Relaxed structures: Sr2YCu3O6

The outermost plane of Cu on both faces of a (101) film of Sr2YCu3O6 was replaced by Zn, Ag or Au. The film has 36 atoms in its cell. They relaxed, at the in-plane lattice that an earlier step gave it.

A (101) film of Sr2YCu3O6, about 11 Å thick (on the ordered crystal's own axes), relaxed in PBEsol:
36
Lattice="12.0333 0 0 0 3.7627 0 0 0 22.8174" pbc="T T F"
O 0.908 0 6.602
Cu 1.39 1.881 6.709
Sr 7.654 0 7.05
O 9.517 1.881 7.161
Y 11.044 0 7.792
O 3.037 1.881 7.855
Cu 4.795 1.881 7.919
O 6.576 1.881 8.162
O 0.151 1.881 8.359
Cu 8.939 1.881 9.023
Sr 2.118 0 9.063
O 8.951 0 9.093
O 11.632 0 10.097
Cu 11.763 1.881 10.192
Sr 6.421 0 10.32
O 8.359 1.881 10.844
O 1.892 1.881 11.116
Y 9.68 0 11.409
Cu 3.664 1.881 11.409
O 5.435 1.881 11.702
O 11.002 1.881 11.973
Sr 0.907 0 12.497
Cu 7.597 1.881 12.625
O 7.728 0 12.72
O 10.409 0 13.725
Sr 5.209 0 13.754
Cu 10.421 1.881 13.795
O 7.176 1.881 14.458
O 0.751 1.881 14.655
Cu 2.532 1.881 14.899
Y 8.316 0 15.025
O 4.29 1.881 14.962
O 9.844 1.881 15.656
Sr 11.707 0 15.767
Cu 5.938 1.881 16.108
O 6.419 0 16.215

A (101) film of Sr2YCu3O6, about 11 Å thick (on the ordered crystal's own axes), relaxed in r2SCAN:
36
Lattice="12.0333 0 0 0 3.7627 0 0 0 22.8174" pbc="T T F"
O 0.872 0 6.528
Cu 1.355 1.881 6.635
Sr 7.619 0 7.01
O 9.492 1.881 7.131
Y 11.028 0 7.747
O 3.027 1.881 7.784
Cu 4.785 1.881 7.878
O 6.564 1.881 8.174
O 0.142 1.881 8.335
Sr 2.119 0 9.021
Cu 8.907 1.881 9.006
O 8.94 0 9.071
O 11.626 0 10.086
Cu 11.768 1.881 10.174
Sr 6.406 0 10.315
O 8.352 1.881 10.846
O 1.898 1.881 11.085
Y 9.68 0 11.409
Cu 3.664 1.881 11.409
O 5.429 1.881 11.732
O 11.008 1.881 11.971
Sr 0.921 0 12.502
Cu 7.593 1.881 12.643
O 7.734 0 12.731
O 10.42 0 13.746
Sr 5.208 0 13.796
Cu 10.453 1.881 13.811
O 7.185 1.881 14.482
O 0.764 1.881 14.643
Cu 2.542 1.881 14.939
O 4.301 1.881 15.033
Y 8.332 0 15.071
O 9.869 1.881 15.686
Sr 11.741 0 15.807
Cu 5.972 1.881 16.182
O 6.455 0 16.289

A (101) film of Sr2YCu3O6, about 11 Å thick (on the ordered crystal's own axes), with Zn for the outermost Cu, relaxed in PBEsol:
36
Lattice="12.0333 0 0 0 3.7627 0 0 0 22.6135" pbc="T T F"
O 0.768 0 6.37
Zn 1.389 1.881 6.538
Sr 7.585 0 6.988
O 9.455 1.881 7.068
Y 10.989 0 7.667
O 2.971 1.881 7.687
Cu 4.742 1.881 7.845
O 6.522 1.881 8.13
O 0.114 1.881 8.219
Cu 8.906 1.881 8.945
Sr 2.096 0 8.966
O 8.922 0 9.008
O 11.634 0 9.978
Cu 11.732 1.881 10.049
Sr 6.407 0 10.247
O 8.343 1.881 10.788
O 1.902 1.881 10.964
Y 9.68 0 11.307
Cu 3.664 1.881 11.307
O 5.425 1.881 11.65
O 11.017 1.881 11.826
Sr 0.921 0 12.366
O 7.727 0 12.636
Cu 7.629 1.881 12.565
Sr 5.231 0 13.648
O 10.438 0 13.606
Cu 10.454 1.881 13.669
O 7.213 1.881 14.395
O 0.805 1.881 14.484
Cu 2.585 1.881 14.769
Y 8.372 0 14.947
O 4.356 1.881 14.926
O 9.905 1.881 15.546
Sr 11.775 0 15.625
Zn 5.938 1.881 16.075
O 6.559 0 16.244

A (101) film of Sr2YCu3O6, about 11 Å thick (on the ordered crystal's own axes), with Zn for the outermost Cu, relaxed in r2SCAN:
36
Lattice="12.0333 0 0 0 3.7627 0 0 0 22.6135" pbc="T T F"
O 0.755 0 6.308
Zn 1.376 1.881 6.489
Sr 7.575 0 6.943
O 9.446 1.881 7.032
Y 10.985 0 7.625
O 2.969 1.881 7.623
Cu 4.739 1.881 7.797
O 6.515 1.881 8.124
O 0.118 1.881 8.198
Sr 2.097 0 8.94
Cu 8.889 1.881 8.926
O 8.92 0 8.985
O 11.634 0 9.971
Cu 11.737 1.881 10.037
Sr 6.404 0 10.236
O 8.338 1.881 10.787
O 1.908 1.881 10.941
Y 9.68 0 11.307
Cu 3.664 1.881 11.307
O 5.419 1.881 11.673
O 11.022 1.881 11.827
Sr 0.923 0 12.377
O 7.726 0 12.642
Cu 7.624 1.881 12.577
O 10.441 0 13.628
Sr 5.23 0 13.674
Cu 10.471 1.881 13.688
O 7.21 1.881 14.415
O 0.812 1.881 14.489
Cu 2.588 1.881 14.817
Y 8.375 0 14.988
O 4.359 1.881 14.99
O 9.914 1.881 15.582
Sr 11.786 0 15.67
Zn 5.951 1.881 16.125
O 6.572 0 16.306

A (101) film of Sr2YCu3O6, about 11 Å thick (on the ordered crystal's own axes), with Ag for the outermost Cu, relaxed in PBEsol:
36
Lattice="12.0333 0 0 0 3.7627 0 0 0 22.6135" pbc="T T F"
O 0.638 0 6.244
Ag 1.339 1.881 6.178
Sr 7.605 0 6.972
O 9.458 1.881 7.082
Y 10.992 0 7.673
O 3.067 1.881 7.753
Cu 4.811 1.881 7.852
O 6.584 1.881 8.126
O 0.121 1.881 8.26
Sr 2.085 0 8.873
Cu 8.891 1.881 8.936
O 8.928 0 9.002
O 11.627 0 9.986
Cu 11.758 1.881 10.073
Sr 6.391 0 10.264
O 8.356 1.881 10.768
O 1.898 1.881 10.973
Y 9.68 0 11.307
Cu 3.664 1.881 11.307
O 5.429 1.881 11.641
O 11.004 1.881 11.845
Sr 0.936 0 12.35
Cu 7.603 1.881 12.541
O 7.733 0 12.628
O 10.432 0 13.611
Sr 5.243 0 13.741
Cu 10.469 1.881 13.677
O 7.206 1.881 14.353
O 0.743 1.881 14.487
Cu 2.516 1.881 14.761
Y 8.369 0 14.94
O 4.26 1.881 14.861
O 9.902 1.881 15.532
Sr 11.756 0 15.641
O 6.689 0 16.37
Ag 5.988 1.881 16.436

A (101) film of Sr2YCu3O6, about 11 Å thick (on the ordered crystal's own axes), with Ag for the outermost Cu, relaxed in r2SCAN:
36
Lattice="12.0333 0 0 0 3.7627 0 0 0 22.6135" pbc="T T F"
O 0.479 0 6.097
Ag 1.351 1.881 6.054
Sr 7.544 0 6.95
O 9.398 1.881 7.071
Y 10.958 0 7.604
O 3.053 1.881 7.649
Cu 4.791 1.881 7.825
O 0.101 1.881 8.23
O 6.555 1.881 8.173
Sr 2.074 0 8.818
Cu 8.842 1.881 8.934
O 8.895 0 8.998
O 11.619 0 9.969
Cu 11.751 1.881 10.039
Sr 6.369 0 10.278
O 8.345 1.881 10.789
O 1.909 1.881 10.918
Y 9.68 0 11.307
Cu 3.664 1.881 11.307
O 5.418 1.881 11.696
O 11.015 1.881 11.824
Sr 0.959 0 12.336
O 7.742 0 12.645
Cu 7.61 1.881 12.575
O 10.465 0 13.615
Cu 10.518 1.881 13.68
Sr 5.253 0 13.796
O 0.772 1.881 14.44
O 7.226 1.881 14.383
Cu 2.537 1.881 14.789
Y 8.403 0 15.009
O 4.275 1.881 14.964
O 9.962 1.881 15.542
Sr 11.817 0 15.663
O 6.848 0 16.517
Ag 5.976 1.881 16.56

A (101) film of Sr2YCu3O6, about 11 Å thick (on the ordered crystal's own axes), with Au for the outermost Cu, spin-polarized, relaxed in PBEsol:
36
Lattice="12.0333 0 0 0 3.7627 0 0 0 22.6135" pbc="T T F"
Au 10.513 1.881 4.949
O 10.388 0 5.44
Sr 7.934 0 6.62
O 6.69 1.881 7.382
O 9.663 1.881 7.377
Y 11.015 0 7.664
O 0.436 1.881 8.099
Cu 5.203 1.881 8.306
O 8.954 0 9.043
Sr 2.153 0 9.1
Cu 8.903 1.881 9.056
O 3.765 1.881 9.359
Cu 11.824 1.881 9.94
O 11.705 0 9.954
Sr 6.499 0 10.282
O 8.311 1.881 10.868
O 1.824 1.881 11.038
Y 9.68 0 11.307
Cu 3.664 1.881 11.307
O 5.504 1.881 11.576
O 11.05 1.881 11.745
Sr 0.828 0 12.331
O 7.655 0 12.659
Cu 7.536 1.881 12.673
O 3.562 1.881 13.255
Sr 5.175 0 13.513
O 10.407 0 13.57
Cu 10.458 1.881 13.557
Cu 2.125 1.881 14.307
O 6.891 1.881 14.514
Y 8.345 0 14.95
O 0.638 1.881 15.232
O 9.698 1.881 15.237
Sr 11.427 0 15.993
O 8.972 0 17.174
Au 8.847 1.881 17.665

A (101) film of Sr2YCu3O6, about 11 Å thick (on the ordered crystal's own axes), with Au for the outermost Cu, spin-polarized, relaxed in r2SCAN (doubtful):
36
Lattice="12.0333 0 0 0 3.7627 0 0 0 22.6135" pbc="T T F"
Au 10.57 1.881 4.872
O 10.446 0 5.378
Sr 7.946 0 6.486
O 6.649 1.881 7.093
O 9.686 1.881 7.39
Y 11.039 0 7.619
O 0.499 1.881 8.05
Cu 5.271 1.881 8.169
Sr 2.248 0 9.01
O 8.87 0 9.028
Cu 8.858 1.881 9.029
O 3.897 1.881 9.324
O 11.621 0 9.908
Cu 11.912 1.881 9.919
Sr 6.431 0 10.303
O 8.291 1.881 10.842
O 1.83 1.881 10.939
Y 9.68 0 11.307
Cu 3.664 1.881 11.307
O 5.497 1.881 11.675
O 11.07 1.881 11.772
Sr 0.897 0 12.31
O 7.739 0 12.705
Cu 7.449 1.881 12.695
O 3.43 1.881 13.29
Sr 5.079 0 13.604
O 10.491 0 13.585
Cu 10.503 1.881 13.584
Cu 2.056 1.881 14.444
O 6.828 1.881 14.563
Y 8.321 0 14.995
O 9.674 1.881 15.224
O 0.678 1.881 15.521
Sr 11.415 0 16.127
O 8.914 0 17.236
Au 8.791 1.881 17.741
